Relaxed structures: Ta3WCu4Al4

In Ta3WCu4Al4, one Ta atom in 9 (next to 7 Al, 5 Cu, 1 Ta and 3 W) was replaced by Ti, Nb or Hf. All runs used one cell of 36 atoms, in which the atoms and the lattice relaxed.

Ta3WCu4Al4 (Cm), relaxed in PBEsol:
{"group": "Cm", "cell": {"a": 8.43, "b": 4.987, "c": 7.959, "beta": 90.03}, "sites": [["Al", "2a", 0.0055, 0, 0.7382], ["Al", "2a", 0.0075, 0, 0.2648], ["Al", "4b", 0.406, 0.2421, 0.001], ["Cu", "2a", 0.1606, 0, 0.0008], ["Cu", "2a", 0.3304, 0.5, 0.4994], ["Cu", "4b", 0.0898, 0.2605, 0.5007], ["Ta", "2a", 0.1634, 0.5, 0.1937], ["Ta", "2a", 0.1638, 0.5, 0.8134], ["Ta", "2a", 0.338, 0, 0.6745], ["W", "2a", 0.3393, 0, 0.3118]]}

Ta3WCu4Al4 (Cm), relaxed in HSE06:
{"group": "Cm", "cell": {"a": 8.477, "b": 5.016, "c": 8.012, "beta": 90.02}, "sites": [["Al", "2a", 0.0054, 0, 0.7387], ["Al", "2a", 0.0076, 0, 0.2652], ["Al", "4b", 0.4056, 0.2417, 0.0009], ["Cu", "2a", 0.1604, 0, 0.0006], ["Cu", "2a", 0.3308, 0.5, 0.4994], ["Cu", "4b", 0.09, 0.26, 0.5008], ["Ta", "2a", 0.1627, 0.5, 0.1925], ["Ta", "2a", 0.1636, 0.5, 0.8157], ["Ta", "2a", 0.3383, 0, 0.6741], ["W", "2a", 0.3399, 0, 0.3103]]}

Ti substituting for Ta (next to 7 Al, 5 Cu, 1 Ta and 3 W) in Ta3WCu4Al4 (Cm), 1 in 9, relaxed in r2SCAN:
36
Lattice="0.0006 0 7.9815 8.4629 0 0.0006 -4.2315 7.5057 -0.0003" pbc="T T T"
Cu 1.358 0 0.006
Al 3.44 1.209 0.012
Al 7.657 1.289 0.014
Cu 5.592 2.501 0.004
Al -0.792 3.713 0.01
Al 3.439 3.793 0.011
Cu 1.361 5.004 0.004
Al 3.426 6.217 0.013
Al -0.791 6.297 0.012
Ta 1.385 2.501 1.544
Ta 5.617 5.004 1.545
Ti 5.613 0 1.551
Al 0.052 0 2.114
Al 4.302 2.492 2.111
Al 0.07 5.014 2.111
W 2.842 0 2.494
W -1.346 2.533 2.495
W 2.886 4.973 2.495
Cu 7.026 0 3.983
Cu 4.989 1.197 3.988
Cu 0.756 1.303 3.997
Cu 2.798 2.498 3.986
Cu 0.764 3.705 3.998
Cu 4.995 3.801 3.998
Cu -1.433 5.008 3.985
Cu -3.476 6.202 3.997
Cu 0.758 6.308 3.988
Ta 2.859 0 5.381
Ta -1.372 2.502 5.381
Ta 2.86 5.003 5.382
Al 0.041 0 5.898
Al 4.278 2.5 5.896
Al 0.046 5.006 5.896
Ta 5.622 0 6.47
Ta 1.39 2.499 6.493
Ta 5.622 5.006 6.493

Ti substituting for Ta (next to 7 Al, 5 Cu, 1 Ta and 3 W) in Ta3WCu4Al4 (Cm), 1 in 9, relaxed in PBEsol:
36
Lattice="0.0005 0 7.9519 8.4323 0 0.0005 -4.2161 7.4832 -0.0002" pbc="T T T"
Cu 1.352 0 0.008
Al 3.426 1.205 0.013
Al 7.626 1.285 0.015
Cu 5.571 2.495 0.005
Al -0.791 3.701 0.01
Al 3.425 3.782 0.01
Cu 1.355 4.988 0.005
Al 3.41 6.198 0.014
Al -0.79 6.278 0.012
Ti 5.592 0 1.549
Ta 1.38 2.494 1.542
Ta 5.596 4.99 1.542
Al 0.053 0 2.107
Al 4.29 2.483 2.103
Al 0.073 5 2.103
W 2.833 0 2.49
W -1.341 2.525 2.49
W 2.875 4.959 2.49
Cu 7 0 3.967
Cu 4.972 1.192 3.972
Cu 0.754 1.301 3.982
Cu 2.788 2.491 3.97
Cu 0.761 3.692 3.982
Cu 4.977 3.791 3.982
Cu -1.428 4.992 3.969
Cu -3.462 6.182 3.982
Cu 0.756 6.291 3.972
Ta 2.85 0 5.362
Ta -1.366 2.495 5.361
Ta 2.85 4.989 5.362
Al 0.043 0 5.874
Al 4.265 2.492 5.872
Al 0.049 4.991 5.871
Ta 5.6 0 6.441
Ta 1.384 2.492 6.464
Ta 5.601 4.992 6.464

Ti substituting for Ta (next to 7 Al, 5 Cu, 1 Ta and 3 W) in Ta3WCu4Al4 (Cm), 1 in 9, relaxed in HSE06:
36
Lattice="0.0011 0 8.0042 8.4781 0 0.0011 -4.2391 7.5263 -0.0006" pbc="T T T"
Cu 1.358 0 0.006
Al 3.442 1.209 0.013
Al 7.665 1.294 0.016
Cu 5.6 2.509 0.005
Al -0.799 3.72 0.01
Al 3.44 3.806 0.011
Cu 1.361 5.018 0.004
Al 3.425 6.232 0.015
Al -0.797 6.317 0.012
Ti 5.616 0 1.547
Ta 1.383 2.508 1.542
Ta 5.622 5.018 1.543
Al 0.056 0 2.125
Al 4.314 2.498 2.121
Al 0.075 5.029 2.121
W 2.852 0 2.491
W -1.343 2.542 2.491
W 2.896 4.984 2.492
Cu 7.042 0 3.994
Cu 5.001 1.202 4.001
Cu 0.759 1.306 4.009
Cu 2.807 2.504 3.995
Cu 0.768 3.717 4.01
Cu 5.007 3.81 4.01
Cu -1.432 5.022 3.994
Cu -3.48 6.22 4.008
Cu 0.762 6.325 4
Ta 2.868 0 5.393
Ta -1.37 2.509 5.393
Ta 2.869 5.017 5.394
Al 0.042 0 5.917
Al 4.286 2.506 5.916
Al 0.047 5.02 5.915
Ta 5.63 0 6.506
Ta 1.391 2.505 6.524
Ta 5.63 5.021 6.525

Nb substituting for Ta (next to 7 Al, 5 Cu, 1 Ta and 3 W) in Ta3WCu4Al4 (Cm), 1 in 9, relaxed in r2SCAN:
36
Lattice="-0.0005 0 7.9924 8.4618 0 -0.0005 -4.2309 7.5068 0.0003" pbc="T T T"
Cu 1.359 0 0.004
Al 3.436 1.213 0.006
Al 7.669 1.291 0.007
Cu 5.591 2.506 0
Al -0.793 3.714 0.009
Al 3.438 3.793 0.009
Cu 1.36 5.001 0.001
Al 3.439 6.215 0.007
Al -0.795 6.294 0.006
Nb 5.611 0 1.537
Ta 1.383 2.502 1.546
Ta 5.614 5.005 1.546
Al 0.061 0 2.117
Al 4.294 2.502 2.116
Al 0.063 5.004 2.116
W 2.868 0 2.49
W -1.358 2.507 2.491
W 2.873 4.999 2.491
Cu 7.027 0 3.995
Cu 4.99 1.201 4.006
Cu 0.759 1.303 4.003
Cu 2.796 2.502 3.992
Cu 0.759 3.702 4.003
Cu 4.99 3.805 4.002
Cu -1.435 5.005 3.992
Cu -3.472 6.204 4.003
Cu 0.759 6.306 4.006
Ta 2.859 0 5.39
Ta -1.372 2.503 5.391
Ta 2.859 5.004 5.391
Al 0.045 0 5.902
Al 4.273 2.504 5.901
Al 0.042 5.003 5.902
Ta 5.617 0 6.503
Ta 1.387 2.502 6.506
Ta 5.618 5.005 6.505

Nb substituting for Ta (next to 7 Al, 5 Cu, 1 Ta and 3 W) in Ta3WCu4Al4 (Cm), 1 in 9, relaxed in PBEsol:
36
Lattice="-0.0008 0 7.9628 8.4302 0 -0.0008 -4.2151 7.4835 0.0004" pbc="T T T"
Cu 1.353 0 0.006
Al 3.422 1.208 0.007
Al 7.637 1.287 0.008
Cu 5.569 2.498 0.002
Al -0.792 3.702 0.009
Al 3.423 3.782 0.009
Cu 1.354 4.986 0.003
Al 3.422 6.196 0.008
Al -0.794 6.275 0.007
Nb 5.589 0 1.533
Ta 1.377 2.494 1.544
Ta 5.592 4.99 1.544
Al 0.062 0 2.109
Al 4.281 2.493 2.108
Al 0.066 4.99 2.108
W 2.858 0 2.486
W -1.353 2.5 2.487
W 2.862 4.984 2.486
Cu 7.001 0 3.978
Cu 4.972 1.195 3.989
Cu 0.756 1.3 3.987
Cu 2.785 2.494 3.976
Cu 0.757 3.689 3.987
Cu 4.972 3.794 3.986
Cu -1.43 4.99 3.976
Cu -3.459 6.184 3.987
Cu 0.757 6.288 3.989
Ta 2.849 0 5.37
Ta -1.366 2.495 5.371
Ta 2.849 4.989 5.371
Al 0.047 0 5.878
Al 4.26 2.496 5.877
Al 0.044 4.987 5.877
Ta 5.595 0 6.473
Ta 1.38 2.494 6.476
Ta 5.595 4.989 6.476

Nb substituting for Ta (next to 7 Al, 5 Cu, 1 Ta and 3 W) in Ta3WCu4Al4 (Cm), 1 in 9, relaxed in HSE06:
36
Lattice="-0.0006 0 8.0143 8.4772 0 -0.0006 -4.2386 7.5265 0.0003" pbc="T T T"
Cu 1.359 0 0.005
Al 3.437 1.213 0.006
Al 7.677 1.296 0.008
Cu 5.599 2.511 0.001
Al -0.799 3.721 0.009
Al 3.439 3.805 0.008
Cu 1.361 5.015 0.001
Al 3.438 6.23 0.008
Al -0.801 6.313 0.007
Nb 5.614 0 1.535
Ta 1.379 2.508 1.544
Ta 5.618 5.018 1.544
Al 0.064 0 2.126
Al 4.306 2.508 2.124
Al 0.068 5.019 2.125
W 2.881 0 2.488
W -1.356 2.513 2.49
W 2.883 5.014 2.49
Cu 7.043 0 4.004
Cu 5.001 1.205 4.015
Cu 0.762 1.305 4.014
Cu 2.804 2.508 4.001
Cu 0.762 3.713 4.013
Cu 5.001 3.814 4.013
Cu -1.435 5.018 4.001
Cu -3.476 6.222 4.014
Cu 0.762 6.321 4.015
Ta 2.868 0 5.402
Ta -1.371 2.509 5.402
Ta 2.868 5.017 5.402
Al 0.046 0 5.921
Al 4.283 2.511 5.919
Al 0.044 5.016 5.92
Ta 5.624 0 6.536
Ta 1.386 2.509 6.538
Ta 5.625 5.018 6.537

Hf substituting for Ta (next to 7 Al, 5 Cu, 1 Ta and 3 W) in Ta3WCu4Al4 (Cm), 1 in 9, relaxed in r2SCAN:
36
Lattice="-0.004 0 8.0024 8.4908 0 -0.0043 -4.2454 7.523 0.0021" pbc="T T T"
Cu 1.362 0 0
Al 3.44 1.215 0.003
Cu 5.612 2.509 0
Al -0.798 3.723 0.008
Al 3.448 3.8 0.006
Cu 1.366 5.014 0.002
Al -0.806 6.308 0.005
Ta 1.389 2.509 1.546
Ta 5.634 5.014 1.544
Hf 5.643 0 1.573
Al 0.067 0 2.119
Al 4.299 2.521 2.12
Al 0.054 5.002 2.122
W 2.818 0 2.503
W -1.342 2.558 2.5
W 2.903 4.965 2.498
Cu 7.053 0 4.004
Cu 4.998 1.208 4.011
Cu 0.753 1.311 4.007
Cu 2.802 2.5 4.001
Cu 0.768 3.714 4.014
Cu 5.014 3.809 4.012
Cu -1.443 5.023 4.003
Cu -3.493 6.212 4.009
Cu 0.752 6.315 4.013
Ta 2.865 0 5.388
Ta -1.379 2.508 5.392
Ta 2.866 5.015 5.39
Al 0.05 0 5.908
Al 4.288 2.51 5.914
Al 0.043 5.013 5.916
Ta 5.64 0 6.463
Ta 1.391 2.507 6.507
Ta 5.637 5.016 6.505
Al 7.698 1.299 7.992
Al 3.453 6.224 7.994

Hf substituting for Ta (next to 7 Al, 5 Cu, 1 Ta and 3 W) in Ta3WCu4Al4 (Cm), 1 in 9, relaxed in PBEsol:
36
Lattice="-0.0042 0 7.9724 8.4592 0 -0.0044 -4.2296 7.5 0.0022" pbc="T T T"
Cu 1.355 0 0.003
Al 3.425 1.211 0.003
Cu 5.59 2.503 0.002
Al -0.797 3.712 0.008
Al 3.433 3.788 0.005
Cu 1.36 4.997 0.004
Al -0.805 6.289 0.006
Ta 1.383 2.501 1.544
Ta 5.613 4.999 1.542
Hf 5.622 0 1.568
Al 0.067 0 2.112
Al 4.286 2.513 2.112
Al 0.057 4.987 2.114
W 2.81 0 2.497
W -1.338 2.548 2.495
W 2.892 4.952 2.493
Cu 7.026 0 3.989
Cu 4.979 1.202 3.995
Cu 0.751 1.309 3.991
Cu 2.792 2.493 3.985
Cu 0.766 3.7 3.998
Cu 4.995 3.8 3.996
Cu -1.438 5.007 3.987
Cu -3.479 6.191 3.993
Cu 0.75 6.298 3.997
Ta 2.855 0 5.368
Ta -1.373 2.5 5.372
Ta 2.856 5 5.37
Al 0.053 0 5.883
Al 4.275 2.503 5.889
Al 0.045 4.997 5.891
Ta 5.618 0 6.436
Ta 1.385 2.499 6.478
Ta 5.614 5.001 6.475
Al 7.667 1.296 7.962
Al 3.437 6.204 7.964

Hf substituting for Ta (next to 7 Al, 5 Cu, 1 Ta and 3 W) in Ta3WCu4Al4 (Cm), 1 in 9, relaxed in HSE06:
36
Lattice="-0.0048 0 8.0263 8.5097 0 -0.0051 -4.2549 7.5453 0.0026" pbc="T T T"
Cu 1.363 0 0
Al 3.443 1.216 0.003
Cu 5.623 2.516 0
Al -0.805 3.732 0.008
Al 3.45 3.813 0.006
Cu 1.368 5.029 0.002
Al -0.812 6.329 0.005
Ta 1.387 2.516 1.543
Ta 5.642 5.029 1.541
Hf 5.653 0 1.577
Al 0.073 0 2.129
Al 4.311 2.531 2.13
Al 0.056 5.014 2.133
W 2.82 0 2.503
W -1.339 2.571 2.499
W 2.916 4.974 2.496
Cu 7.072 0 4.016
Cu 5.01 1.213 4.025
Cu 0.755 1.315 4.018
Cu 2.811 2.506 4.011
Cu 0.773 3.726 4.027
Cu 5.028 3.819 4.024
Cu -1.444 5.039 4.013
Cu -3.5 6.23 4.021
Cu 0.755 6.332 4.028
Ta 2.874 0 5.399
Ta -1.38 2.514 5.404
Ta 2.875 5.031 5.401
Al 0.053 0 5.928
Al 4.297 2.519 5.935
Al 0.043 5.027 5.937
Ta 5.651 0 6.492
Ta 1.391 2.514 6.539
Ta 5.646 5.031 6.536
Al 7.71 1.306 8.013
Al 3.455 6.239 8.016
